Monoclinic FeGe2V2O8 from first principles

The starting structure is that of Fe3Si2O8 (P21/c), with the Fe on one of its sites replaced by V, and Si replaced by Ge.

Method
VASP relaxed the atoms and the lattice in PBE+U, with PBE PAW potentials (O, V_pv, Fe_pv, Ge_d), a 520 eV cutoff, Gaussian smearing of 0.05 eV, U = 3.25 eV on V d, U = 5.3 eV on Fe d and 4×5×2 k-points along the computed cell's own vectors. r2SCAN was run once at that geometry, with no U, from the same starting spins. The spins are collinear and spin–orbit coupling is left out, so no moment has an orbital part. An atom's moment is the part within a sphere round it, so the atoms' moments needn't add up to the cell's. In a test, such moments on V to Ni lay typically 0.2 to 0.4 μB from measured ordered moments. In a test, a search of spin orders like the one below ended with antiparallel spins for three in four known antiferromagnets, and with parallel ones for seven in eight ferromagnets.

Computing times, on virtual CPUs of a shared Intel Xeon server
Method | k-points | Work | Runs | Total CPU time
PBE+U (VASP) | 4×5×2 | 1 cell of 26 atoms, relaxed | 7 | 26 h
r2SCAN (VASP) | 4×5×2 | 1 cell of 26 atoms, fixed geometry | 1 | 2 h
A total includes any relaxation, mostly from another method's geometry, and further runs for band edges, spin states, other properties or references, whose cells and meshes can differ.

The PBE+U formation energy is against the pure elements, each relaxed by the same method but with no U on V or Fe. It includes the fitted corrections of Wang et al. (2021) that the Materials Project uses: −0.687 eV for each O, −1.700 eV for each V and −2.256 eV for each Fe. In a test on known compounds, such values lay typically 0.05 eV per atom from measured enthalpies, and over 0.18 in one case of ten. It doesn't show whether the crystal is stable against other compounds.

Structure
The crystal is monoclinic, P21/c (No. 14), with a = 5.916 Å, b = 5.050 Å, c = 10.514 Å, β = 92.6°. These and the sites are of the conventional cell, and the computed one has 26 atoms.

Element | Site | Position | Spin moment in PBE+U (μB) | Spin moment in r2SCAN (μB)
O | 4e | 0.0162, 0.7367, 0.3303 | −0.03 | −0.04
O | 4e | 0.5381, 0.2084, 0.1835 | −0.02 | −0.02
O | 4e | 0.2408, 0.2030, 0.3985 | −0.03 | −0.05
O | 4e | 0.2309, 0.8237, 0.0636 | −0.03 | −0.05
V | 4e | 0.2583, 0.9965, 0.2348 | 1.90 | 1.90
Fe | 2c | 0, 0, 1/2 | −3.74 | −3.69
Ge | 4e | 0.7499, 0.0505, 0.0931 | 0.01 | 0.02

Results
Net spin moment of the 26-atom cell: PBE+U gives 0.00 μB, r2SCAN gives 0.00 μB
Formation energy: PBE+U gives −2.176 eV/atom
Volume: PBE+U gives 12.07 Å³ per atom

In PBE+U the state given has antiparallel spins that cancel, and a gap at the computed k-points. Its spins started with sizes of 3 μB on V and 5 μB on Fe. The crystal was first relaxed from a start with parallel spins, and two other patterns of signs were then tried at that geometry. The lower lay 10 meV per atom of Fe or V below the first state, so it was relaxed in its turn and is the one given. The first had parallel spins, with a net moment of 16.00 μB for this cell. So small a difference leaves the true order open. The relaxation kept the symmetry of the atoms and their starting spins. Any distortions of under 0.02 Å were then averaged out.